Relaxed structures: GaSbI

In GaSbI, every I atom was replaced by Cl or Br. Each began in the structure of GaSbI, and the atoms and the lattice relaxed within its symmetry.

GaSbBr (P-3m1), held on the lattice of GaSbI, relaxed in PBE+D3(BJ) (VASP):
{"group": "P-3m1", "cell": {"a": 4.236, "c": 11.169}, "sites": [["Br", "2d", "1/3", "2/3", 0.3464], ["Ga", "2d", "1/3", "2/3", 0.9446], ["Sb", "2c", 0, 0, 0.178]]}
